Monoclinic CdSnCu2O4 from first principles

This crystal was modelled from CdSnZn2O4 (Imm2; itself made from SnO by substitution) by replacing Zn by Cu.

Method
We optimised the atoms and lattice with plane-wave PBE+D3(BJ) in VASP, keeping the symmetry. We then ran LDA+U (GPAW; U = 5.0 eV on Cu 3d) and r2SCAN+D3(BJ) (VASP) on the result.

Computing times, on virtual CPUs of a shared server
Method | k-points | One run
PBE+D3(BJ) (VASP) | 5×5×4 | not given
LDA+U (GPAW) | 5×5×4 | 9.6 min on 8 CPUs
r2SCAN+D3(BJ) (VASP) | 5×5×4 | not given
HSE06 (VASP) | 3×3×2 | not given
One run is the wall time to compute the 16-atom cell from scratch, at fixed geometry with those k-points, plus any analysis of its bands, orbitals and charges, which differs between methods.

A machine-learned potential finds that this structure, once disturbed, distorts and gains at least 91 meV per atom. The relaxed crystal lies within 0.1 Å of the higher symmetry Imm2. In a test of crystals so near a higher symmetry, about one in twenty had stopped over 1 meV per atom short of its minimum. Bulk CdSnCu2O4 was computed with one antiparallel order, which can lower its symmetry. At its relaxed geometry under PBEsol, the parallel order ends about 25 meV per magnetic atom higher, and no other order was tried.

Structure
The crystal is monoclinic (C2). Its primitive cell in extended XYZ format, in Å:
16
Lattice="-2.7747 2.7652 3.9807 2.7747 -2.7652 3.9807 5.5509 5.5321 0" pbc="T T T"
O 6.892 4.132 2.01
O 1.342 1.419 1.978
O -1.341 1.4 2.01
O 1.433 1.366 5.981
O 4.115 1.349 5.954
O 4.118 4.166 5.981
O 1.436 4.183 5.954
O 4.209 4.113 1.978
Cu -0.01 2.766 2.206
Cu 0 0 5.75
Cu 5.561 2.766 2.206
Cu 2.775 2.766 1.718
Cd 2.777 0.019 3.078
Cd 2.773 5.513 3.078
Sn 0 0 0.936
Sn 2.775 2.766 4.912

Properties
Property | PBE+D3(BJ) | LDA+U | r2SCAN+D3(BJ)
Band gap (eV) | 0.00 | n/a | 0.17
Formation energy (eV/atom) | −0.679 | n/a | n/a
Spin moment per atom (μB) | 0.04 | 0.12 | 0.12
Volume per atom (Å³) | 15.28 | n/a | n/a

It has no band gap in PBE+D3(BJ).